Relaxed structures: Sr3Ga3Al2

One point defect at a time was put into Sr3Ga3Al2: Ga-on-Al antisite; Sr vacancy (15-fold site). The perfect cell has 32 atoms. Its lattice was held, and the atoms relaxed.

Sr3Ga3Al2 (P21/m), relaxed in PBEsol:
{"group": "P2_1/m", "cell": {"a": 4.617, "b": 15.369, "c": 6.075, "beta": 112.33}, "sites": [["Al", "4f", 0.2902, 0.0927, 0.5808], ["Ga", "2e", 0.1798, 0.25, 0.3583], ["Ga", "4f", 0.1155, 0.5334, 0.2302], ["Sr", "2e", 0.121, 0.75, 0.2427], ["Sr", "4f", 0.4123, 0.61, 0.8251]]}

A neutral Ga-on-Al antisite in Sr3Ga3Al2 (P21/m), 32-atom cell, relaxed in PBEsol:
32
Lattice="2.3086 5.6197 0 -6.9258 5.6197 0 -4.6172 0 15.3691" pbc="T T T"
Ga -0.001 1.292 0.511
Ga -2.311 6.915 0.514
Al -2.309 2.358 1.423
Al -4.619 7.977 1.421
Sr -4.616 4.637 1.691
Sr 0.001 4.639 1.689
Ga -2.304 3.607 3.84
Sr -6.923 6.981 3.84
Sr -2.308 6.984 3.842
Ga -4.616 9.227 3.838
Sr -4.617 4.62 6.017
Sr 0.002 4.638 5.997
Al -2.298 2.355 6.248
Al -4.63 7.969 6.243
Ga -6.926 6.912 7.179
Ga -2.313 6.946 7.17
Ga -6.924 4.309 8.191
Ga -2.306 4.315 8.191
Al -6.923 8.883 9.124
Ga -4.618 3.288 9.15
Sr -9.261 6.626 9.372
Sr -4.594 6.612 9.367
Ga -4.624 1.987 11.544
Sr -2.325 4.242 11.52
Sr -6.914 4.254 11.513
Ga -6.925 7.631 11.525
Sr -9.231 6.597 13.674
Sr -4.623 6.604 13.68
Al -4.616 3.264 13.946
Al -6.925 8.884 13.94
Ga -6.925 4.328 14.852
Ga -9.231 9.947 14.85

A neutral Ga-on-Al antisite in Sr3Ga3Al2 (P21/m), 32-atom cell, relaxed in r2SCAN:
32
Lattice="2.3273 5.6883 0 -6.982 5.6883 0 -4.6546 0 15.5412" pbc="T T T"
Ga -0.001 1.329 0.512
Ga -2.33 7.022 0.515
Al -2.328 2.395 1.449
Al -4.656 8.082 1.447
Sr -4.654 4.697 1.701
Sr 0.001 4.698 1.698
Ga -2.322 3.654 3.883
Sr -6.979 7.08 3.883
Sr -2.328 7.085 3.884
Ga -4.655 9.341 3.881
Sr -4.655 4.68 6.095
Sr 0.003 4.699 6.073
Al -2.317 2.394 6.307
Al -4.667 8.076 6.304
Ga -6.982 7.021 7.264
Ga -2.331 7.055 7.252
Ga -6.983 4.341 8.277
Ga -2.321 4.344 8.278
Al -6.978 8.982 9.236
Ga -4.656 3.321 9.264
Sr -9.34 6.705 9.468
Sr -4.627 6.689 9.463
Sr -6.967 4.291 11.64
Sr -2.345 4.278 11.648
Ga -4.66 2.006 11.678
Ga -6.981 7.723 11.653
Sr -9.305 6.674 13.837
Sr -4.662 6.681 13.843
Al -4.654 3.294 14.094
Al -6.981 8.985 14.086
Ga -6.982 4.357 15.023
Ga -9.306 10.046 15.022

A neutral Sr vacancy (15-fold site) in Sr3Ga3Al2 (P21/m), 32-atom cell, relaxed in PBEsol:
{"group": "Cm", "cell": {"a": 9.234, "b": 30.738, "c": 6.075, "beta": 112.33}, "sites": [["Al", "4b", 0.2703, 0.0789, 0.5746], ["Al", "4b", 0.2727, 0.4181, 0.5808], ["Al", "4b", 0.4789, 0.1715, 0.4066], ["Al", "4b", 0.4799, 0.3308, 0.411], ["Ga", "2a", 0.1833, 0.5, 0.5875], ["Ga", "2a", 0.2429, 0, 0.3762], ["Ga", "4b", 0.0339, 0.2497, 0.6306], ["Ga", "4b", 0.0659, 0.3906, 0.7632], ["Ga", "4b", 0.0696, 0.1078, 0.7687], ["Ga", "4b", 0.1825, 0.3583, 0.2172], ["Ga", "4b", 0.1828, 0.1404, 0.219], ["Sr", "2a", 0.0648, 0, 0.7536], ["Sr", "4b", 0.1843, 0.2499, 0.2324], ["Sr", "4b", 0.3299, 0.1799, 0.8152], ["Sr", "4b", 0.3316, 0.3194, 0.8182], ["Sr", "4b", 0.4105, 0.433, 0.1554], ["Sr", "4b", 0.4296, 0.0671, 0.17]]}
